Relaxed structures: InGa3P3Sb

In InGa3P3Sb, one Ga atom in 12 (next to 1 P and 3 Sb) was replaced by Mg, Zn or Ge. All runs used one cell of 32 atoms, in which the atoms and the lattice relaxed.

InGa3P3Sb (P3m1), relaxed in r2SCAN+rVV10:
{"group": "P3m1", "cell": {"a": 4.031, "c": 13.32}, "sites": [["Ga", "1a", 0, 0, 0.2667], ["Ga", "1c", "2/3", "1/3", 0.498], ["Ga", "1c", "2/3", "1/3", 0.9895], ["In", "1a", 0, 0, 0.7438], ["P", "1a", 0, 0, 0.5522], ["P", "1c", "2/3", "1/3", 0.3195], ["P", "1c", "2/3", "1/3", 0.8141], ["Sb", "1a", 0, 0, 0.0682]]}

InGa3P3Sb (P3m1), relaxed in HSE06:
{"group": "P3m1", "cell": {"a": 4.049, "c": 13.382}, "sites": [["Ga", "1a", 0, 0, 0.7347], ["Ga", "1c", "2/3", "1/3", 0.0102], ["Ga", "1c", "2/3", "1/3", 0.5017], ["In", "1a", 0, 0, 0.2553], ["P", "1a", 0, 0, 0.4468], ["P", "1c", "2/3", "1/3", 0.1863], ["P", "1c", "2/3", "1/3", 0.6802], ["Sb", "1a", 0, 0, 0.9328]]}

InGa3P3Sb (P3m1), relaxed in HSE12s:
{"group": "P3m1", "cell": {"a": 4.045, "c": 13.37}, "sites": [["Ga", "1a", 0, 0, 0.7347], ["Ga", "1c", "2/3", "1/3", 0.0102], ["Ga", "1c", "2/3", "1/3", 0.5016], ["In", "1a", 0, 0, 0.2553], ["P", "1a", 0, 0, 0.4467], ["P", "1c", "2/3", "1/3", 0.1864], ["P", "1c", "2/3", "1/3", 0.6801], ["Sb", "1a", 0, 0, 0.9328]]}

Mg substituting for Ga (next to 1 P and 3 Sb) in InGa3P3Sb (P3m1), 1 in 12, spin-polarized, relaxed in r2SCAN:
{"group": "P3m1", "cell": {"a": 8.047, "c": 13.556}, "sites": [["Ga", "1a", 0, 0, 0.5005], ["Ga", "1c", "2/3", "1/3", 0.7358], ["Ga", "3d", 0.0069, 0.5034, 0.0087], ["Ga", "3d", 0.1676, 0.3353, 0.7307], ["Ga", "3d", 0.5008, 0.0016, 0.5025], ["In", "1c", "2/3", "1/3", 0.2527], ["In", "3d", 0.1696, 0.3392, 0.2603], ["Mg", "1a", 0, 0, 0.0296], ["P", "1a", 0, 0, 0.2062], ["P", "1a", 0, 0, 0.6771], ["P", "1c", "2/3", "1/3", 0.4438], ["P", "3d", 0.0021, 0.5011, 0.183], ["P", "3d", 0.1682, 0.3365, 0.4491], ["P", "3d", 0.5011, 0.0023, 0.6782], ["Sb", "1c", "2/3", "1/3", 0.9333], ["Sb", "3d", 0.1643, 0.3286, 0.9252]]}

Mg substituting for Ga (next to 1 P and 3 Sb) in InGa3P3Sb (P3m1), 1 in 12, spin-polarized, relaxed in PBEsol:
{"group": "P3m1", "cell": {"a": 8.017, "c": 13.503}, "sites": [["Ga", "1a", 0, 0, 0.4995], ["Ga", "1c", "2/3", "1/3", 0.7357], ["Ga", "3d", 0.0086, 0.5043, 0.0083], ["Ga", "3d", 0.1675, 0.335, 0.7286], ["Ga", "3d", 0.501, 0.0021, 0.5026], ["In", "1c", "2/3", "1/3", 0.2529], ["In", "3d", 0.1705, 0.341, 0.2613], ["Mg", "1a", 0, 0, 0.033], ["P", "1a", 0, 0, 0.2097], ["P", "1a", 0, 0, 0.6766], ["P", "1c", "2/3", "1/3", 0.4438], ["P", "3d", 0.0022, 0.5011, 0.1829], ["P", "3d", 0.1685, 0.337, 0.4498], ["P", "3d", 0.5014, 0.0028, 0.6786], ["Sb", "1c", "2/3", "1/3", 0.9332], ["Sb", "3d", 0.1627, 0.3253, 0.9238]]}

Mg substituting for Ga (next to 1 P and 3 Sb) in InGa3P3Sb (P3m1), 1 in 12, spin-polarized, relaxed in r2SCAN+rVV10:
{"group": "P3m1", "cell": {"a": 8.013, "c": 13.522}, "sites": [["Ga", "1a", 0, 0, 0.5002], ["Ga", "1c", "2/3", "1/3", 0.7361], ["Ga", "3d", 0.0073, 0.5037, 0.0086], ["Ga", "3d", 0.1676, 0.3352, 0.7305], ["Ga", "3d", 0.5009, 0.0018, 0.5026], ["In", "1c", "2/3", "1/3", 0.2528], ["In", "3d", 0.1699, 0.3398, 0.2606], ["Mg", "1a", 0, 0, 0.0305], ["P", "1a", 0, 0, 0.2069], ["P", "1a", 0, 0, 0.6769], ["P", "1c", "2/3", "1/3", 0.4437], ["P", "3d", 0.0022, 0.5011, 0.1827], ["P", "3d", 0.1683, 0.3367, 0.4492], ["P", "3d", 0.5012, 0.0025, 0.6783], ["Sb", "1c", "2/3", "1/3", 0.9332], ["Sb", "3d", 0.1639, 0.3278, 0.9248]]}

Zn substituting for Ga (next to 1 P and 3 Sb) in InGa3P3Sb (P3m1), 1 in 12, spin-polarized, relaxed in r2SCAN:
{"group": "P3m1", "cell": {"a": 8.037, "c": 13.455}, "sites": [["Ga", "1a", 0, 0, 0.5017], ["Ga", "1c", "2/3", "1/3", 0.7344], ["Ga", "3d", 0.0045, 0.5023, 0.0104], ["Ga", "3d", 0.167, 0.3341, 0.7337], ["Ga", "3d", 0.5003, 0.0005, 0.5021], ["In", "1c", "2/3", "1/3", 0.2543], ["In", "3d", 0.1664, 0.3327, 0.2574], ["P", "1a", 0, 0, 0.1893], ["P", "1a", 0, 0, 0.6789], ["P", "1c", "2/3", "1/3", 0.4455], ["P", "3d", 0.0015, 0.5007, 0.1845], ["P", "3d", 0.1671, 0.3343, 0.4476], ["P", "3d", 0.5003, 0.0006, 0.6792], ["Sb", "1c", "2/3", "1/3", 0.9323], ["Sb", "3d", 0.1623, 0.3247, 0.9303], ["Zn", "1a", 0, 0, 0.02]]}

Zn substituting for Ga (next to 1 P and 3 Sb) in InGa3P3Sb (P3m1), 1 in 12, spin-polarized, relaxed in PBEsol:
{"group": "P3m1", "cell": {"a": 8.007, "c": 13.398}, "sites": [["Ga", "1a", 0, 0, 0.5013], ["Ga", "1c", "2/3", "1/3", 0.7342], ["Ga", "3d", 0.0056, 0.5028, 0.0103], ["Ga", "3d", 0.167, 0.334, 0.7328], ["Ga", "3d", 0.5004, 0.0007, 0.502], ["In", "1c", "2/3", "1/3", 0.2546], ["In", "3d", 0.1666, 0.3332, 0.258], ["P", "1a", 0, 0, 0.1901], ["P", "1a", 0, 0, 0.6788], ["P", "1c", "2/3", "1/3", 0.4456], ["P", "3d", 0.0015, 0.5008, 0.1848], ["P", "3d", 0.1672, 0.3344, 0.448], ["P", "3d", 0.5004, 0.0008, 0.6794], ["Sb", "1c", "2/3", "1/3", 0.9322], ["Sb", "3d", 0.1614, 0.3227, 0.9296], ["Zn", "1a", 0, 0, 0.0211]]}

Zn substituting for Ga (next to 1 P and 3 Sb) in InGa3P3Sb (P3m1), 1 in 12, spin-polarized, relaxed in r2SCAN+rVV10:
{"group": "P3m1", "cell": {"a": 8.004, "c": 13.417}, "sites": [["Ga", "1a", 0, 0, 0.5017], ["Ga", "1c", "2/3", "1/3", 0.7345], ["Ga", "3d", 0.0048, 0.5024, 0.0104], ["Ga", "3d", 0.167, 0.3341, 0.7336], ["Ga", "3d", 0.5003, 0.0006, 0.5021], ["In", "1c", "2/3", "1/3", 0.2544], ["In", "3d", 0.1664, 0.3329, 0.2577], ["P", "1a", 0, 0, 0.1893], ["P", "1a", 0, 0, 0.6789], ["P", "1c", "2/3", "1/3", 0.4455], ["P", "3d", 0.0015, 0.5008, 0.1844], ["P", "3d", 0.1672, 0.3343, 0.4477], ["P", "3d", 0.5003, 0.0007, 0.6793], ["Sb", "1c", "2/3", "1/3", 0.9322], ["Sb", "3d", 0.1622, 0.3243, 0.93], ["Zn", "1a", 0, 0, 0.0202]]}

Ge substituting for Ga (next to 1 P and 3 Sb) in InGa3P3Sb (P3m1), 1 in 12, relaxed in r2SCAN:
{"group": "P3m1", "cell": {"a": 8.109, "c": 13.373}, "sites": [["Ga", "1a", 0, 0, 0.5021], ["Ga", "1c", "2/3", "1/3", 0.7303], ["Ga", "3d", 0.1669, 0.3338, 0.7305], ["Ga", "3d", 0.5001, 0.0001, 0.5016], ["Ga", "3d", 0.5027, 0.0054, 0.0132], ["Ge", "1a", 0, 0, 0.0056], ["In", "1c", "2/3", "1/3", 0.2591], ["In", "3d", 0.1667, 0.3334, 0.2572], ["P", "1a", 0, 0, 0.1842], ["P", "1a", 0, 0, 0.6809], ["P", "1c", "2/3", "1/3", 0.4496], ["P", "3d", 0.1664, 0.3328, 0.4484], ["P", "3d", 0.5001, 0.0001, 0.6802], ["P", "3d", 0.5005, 0.0009, 0.1881], ["Sb", "1c", "2/3", "1/3", 0.9301], ["Sb", "3d", 0.1713, 0.3426, 0.931]]}

Ge substituting for Ga (next to 1 P and 3 Sb) in InGa3P3Sb (P3m1), 1 in 12, relaxed in PBEsol:
{"group": "P3m1", "cell": {"a": 8.081, "c": 13.311}, "sites": [["Ga", "1a", 0, 0, 0.502], ["Ga", "1c", "2/3", "1/3", 0.729], ["Ga", "3d", 0.0002, 0.5001, 0.5011], ["Ga", "3d", 0.167, 0.3339, 0.7301], ["Ga", "3d", 0.5032, 0.0065, 0.0138], ["Ge", "1a", 0, 0, 0.0043], ["In", "1c", "2/3", "1/3", 0.26], ["In", "3d", 0.1663, 0.3326, 0.2573], ["P", "1a", 0, 0, 0.1836], ["P", "1a", 0, 0, 0.6812], ["P", "1c", "2/3", "1/3", 0.4503], ["P", "3d", 0.0002, 0.5001, 0.6801], ["P", "3d", 0.1663, 0.3325, 0.4486], ["P", "3d", 0.5006, 0.0011, 0.189], ["Sb", "1c", "2/3", "1/3", 0.929], ["Sb", "3d", 0.1721, 0.3443, 0.9306]]}

Ge substituting for Ga (next to 1 P and 3 Sb) in InGa3P3Sb (P3m1), 1 in 12, relaxed in r2SCAN+rVV10:
{"group": "P3m1", "cell": {"a": 8.078, "c": 13.328}, "sites": [["Ga", "1a", 0, 0, 0.5022], ["Ga", "1c", "2/3", "1/3", 0.73], ["Ga", "3d", 0.1669, 0.3339, 0.7305], ["Ga", "3d", 0.5, 0, 0.5016], ["Ga", "3d", 0.5028, 0.0057, 0.0133], ["Ge", "1a", 0, 0, 0.0052], ["In", "1c", "2/3", "1/3", 0.2595], ["In", "3d", 0.1666, 0.3331, 0.2573], ["P", "1a", 0, 0, 0.1837], ["P", "1a", 0, 0, 0.6811], ["P", "1c", "2/3", "1/3", 0.4499], ["P", "3d", 0.1663, 0.3327, 0.4485], ["P", "3d", 0.5, 0, 0.6803], ["P", "3d", 0.5005, 0.001, 0.1881], ["Sb", "1c", "2/3", "1/3", 0.9297], ["Sb", "3d", 0.1715, 0.3429, 0.9307]]}

Ge substituting for Ga (next to 1 P and 3 Sb) in InGa3P3Sb (P3m1), 1 in 12, relaxed in HSE06:
{"group": "P3m1", "cell": {"a": 8.107, "c": 13.381}, "sites": [["Ga", "1a", 0, 0, 0.502], ["Ga", "1c", "2/3", "1/3", 0.7297], ["Ga", "3d", 0.0003, 0.5002, 0.5015], ["Ga", "3d", 0.167, 0.3341, 0.7302], ["Ga", "3d", 0.5029, 0.0058, 0.0136], ["Ge", "1a", 0, 0, 0.0056], ["In", "1c", "2/3", "1/3", 0.2595], ["In", "3d", 0.1666, 0.3333, 0.2571], ["P", "1a", 0, 0, 0.1841], ["P", "1a", 0, 0, 0.6807], ["P", "1c", "2/3", "1/3", 0.4496], ["P", "3d", 0.0003, 0.5001, 0.6799], ["P", "3d", 0.1664, 0.3327, 0.448], ["P", "3d", 0.5005, 0.0011, 0.1888], ["Sb", "1c", "2/3", "1/3", 0.9301], ["Sb", "3d", 0.1712, 0.3424, 0.9312]]}
